Computed properties of Au6Cd (R-3)

Au6Cd was built from Au6Ga (R-3) by replacing Ga by Cd.

Method
We optimised the atoms and lattice with plane-wave PBEsol in our DFT code, keeping the symmetry. We then ran the hybrid HISS (our DFT code) on the result. For comparison we relaxed it with the hybrid HSE06 (our DFT code) and the machine-learned potential PET-MAD-S 1.6.

Computing times, on virtual CPUs of a shared AMD EPYC server
Method | k-points | One run
PBEsol (our DFT code) | 13×13×13 | 1.7 min on 2 CPUs
OFR2 (VASP) | 13×13×13 | not given
r2SCAN (VASP) | 13×13×13 | not given
HISS (our DFT code) | 11×11×11 | 82 s on 16 CPUs
HSE06 (our DFT code) | 11×11×11 | 84 s on 16 CPUs
PET-MAD-S 1.6 | n/a | under 1 s on 1 CPU
One run is the wall time to compute the 7-atom cell from scratch, at fixed geometry with those k-points, plus any analysis of its bands, orbitals and charges, which differs between methods.

A machine-learned potential finds that this structure, once disturbed, distorts and gains at least 19 meV per atom. HSE06 tends to make a metal's bands too wide and its moments too large, so a GGA is often nearer to measurement. HISS tends to make a metal's bands too wide and its moments too large, so a GGA is often nearer to measurement. HISS is a doubly range-separated hybrid on PBE, with exact exchange only at middle range. The density of states is a broadened average over interpolated bands, and can be 20% or more from the value at the Fermi level itself.

Properties
Property | PBEsol | HSE06 | PET-MAD-S 1.6 | HISS
Formation energy (eV/atom) | −0.036 | −0.042 | −0.024 | n/a
Volume per atom (Å³) | 17.37 | 17.98 | 18.26 | n/a
Density of states at E_F (states/eV per atom) | 0.27 | 0.23 | n/a | 0.21

It has no band gap in PBEsol. It has none in HISS or HSE06 either.

Stability
At 0 K, PET-MAD-S 1.6 finds almost no stiffness against one strain.

Structure
The crystal is trigonal (R-3). Its primitive cell in extended XYZ format, in Å:
7
Lattice="0 0 2.8317 6.0985 3.521 0.9439 -6.0985 3.521 0.9439" pbc="T T T"
Cd 0 0 0
Au -3.475 4.062 1.974
Au 3.475 2.98 2.746
Au -0.843 4.499 2.918
Au 0.843 2.543 1.802
Au -1.78 2.002 1.03
Au 1.78 5.04 3.689